Relaxed structures: Mg3CdCu8

One point defect at a time was put into Mg3CdCu8: Mg vacancy (next to 12 Cu and 4 Mg); Cu-on-Mg antisite (next to 12 Cu and 4 Mg); Cu vacancy (site 1 of 2). The perfect cell has 24 atoms. Its lattice was held, and the atoms relaxed.

A neutral Mg vacancy (next to 12 Cu and 4 Mg) in Mg3CdCu8 (P-4m2), 24-atom cell, relaxed in r2SCAN (VASP):
{"group": "I-42m", "cell": {"a": 6.989, "c": 13.86}, "sites": [["Cd", "4d", 0, 0.5, 0.25], ["Cu", "8i", 0.1236, 0.1236, 0.3119], ["Cu", "8i", 0.127, 0.127, 0.8113], ["Cu", "16j", 0.1198, 0.3707, 0.4366], ["Mg", "2b", 0, 0, 0.5], ["Mg", "8i", 0.2314, 0.2314, 0.1169]]}

A neutral Mg vacancy (next to 12 Cu and 4 Mg) in Mg3CdCu8 (P-4m2), 24-atom cell, relaxed in PBEsol (VASP):
{"group": "I-42m", "cell": {"a": 6.968, "c": 13.803}, "sites": [["Cd", "4d", 0, 0.5, 0.25], ["Cu", "8i", 0.1236, 0.1236, 0.3122], ["Cu", "8i", 0.1274, 0.1274, 0.8108], ["Cu", "16j", 0.1204, 0.3713, 0.4366], ["Mg", "2b", 0, 0, 0.5], ["Mg", "8i", 0.2309, 0.2309, 0.1171]]}

A neutral Cu-on-Mg antisite (next to 12 Cu and 4 Mg) in Mg3CdCu8 (P-4m2), 24-atom cell, relaxed in r2SCAN (VASP):
{"group": "I-42m", "cell": {"a": 6.989, "c": 13.86}, "sites": [["Cd", "4d", 0, 0.5, 0.25], ["Cu", "2a", 0, 0, 0], ["Cu", "8i", 0.1235, 0.1235, 0.8143], ["Cu", "8i", 0.1241, 0.1241, 0.3135], ["Cu", "16j", 0.1253, 0.3732, 0.9388], ["Mg", "2b", 0, 0, 0.5], ["Mg", "8i", 0.2408, 0.2408, 0.1215]]}

A neutral Cu-on-Mg antisite (next to 12 Cu and 4 Mg) in Mg3CdCu8 (P-4m2), 24-atom cell, relaxed in PBEsol (VASP):
{"group": "I-42m", "cell": {"a": 6.968, "c": 13.803}, "sites": [["Cd", "4d", 0, 0.5, 0.25], ["Cu", "2a", 0, 0, 0], ["Cu", "8i", 0.1238, 0.1238, 0.8139], ["Cu", "8i", 0.1243, 0.1243, 0.3135], ["Cu", "16j", 0.1249, 0.373, 0.9386], ["Mg", "2b", 0, 0, 0.5], ["Mg", "8i", 0.2407, 0.2407, 0.1219]]}

A neutral Cu vacancy (site 1 of 2) in Mg3CdCu8 (P-4m2), 24-atom cell, relaxed in r2SCAN (VASP):
23
Lattice="0 6.9888 0 -6.9888 0 0 -3.4944 -3.4944 6.9302" pbc="T T T"
Cu -6.123 0.881 0.872
Cu -4.376 2.629 0.872
Cu -2.595 4.373 0.87
Cu -0.879 6.089 0.87
Mg -1.748 1.729 1.75
Mg -5.224 5.243 1.75
Cu -2.601 -0.893 2.588
Cu -4.364 0.869 2.587
Cu -6.154 2.659 2.586
Cd -7 -0.017 3.46
Cd -3.477 3.505 3.46
Cu -4.366 -0.877 4.326
Cu -2.617 0.872 4.326
Cu -7.86 2.651 4.33
Cu -6.145 4.365 4.33
Mg -8.733 -1.75 5.185
Mg -5.239 1.745 5.183
Cu -4.367 -2.613 6.079
Cu -6.109 -0.879 6.084
Cu -7.87 0.873 6.079
Cu -9.605 2.615 6.084
Mg -3.496 0.002 6.915
Mg -6.993 3.498 6.92

A neutral Cu vacancy (site 1 of 2) in Mg3CdCu8 (P-4m2), 24-atom cell, relaxed in PBEsol (VASP):
23
Lattice="0 6.9676 0 -6.9676 0 0 -3.4838 -3.4838 6.9013" pbc="T T T"
Cu -6.104 0.876 0.87
Cu -4.36 2.62 0.87
Cu -2.587 4.357 0.872
Cu -0.873 6.071 0.872
Mg -1.743 1.731 1.75
Mg -5.215 5.226 1.75
Cu -2.592 -0.892 2.582
Cu -4.351 0.868 2.579
Cu -6.133 2.649 2.576
Cd -6.978 -0.012 3.447
Cd -3.472 3.494 3.447
Cu -4.354 -0.874 4.308
Cu -2.609 0.87 4.308
Cu -7.839 2.643 4.308
Cu -6.127 4.355 4.308
Mg -8.703 -1.748 5.147
Mg -5.225 1.742 5.155
Cu -4.352 -2.607 6.049
Cu -7.845 0.868 6.049
Cu -6.091 -0.875 6.056
Cu -9.576 2.607 6.056
Mg -3.484 0.001 6.887
Mg -6.97 3.486 6.894
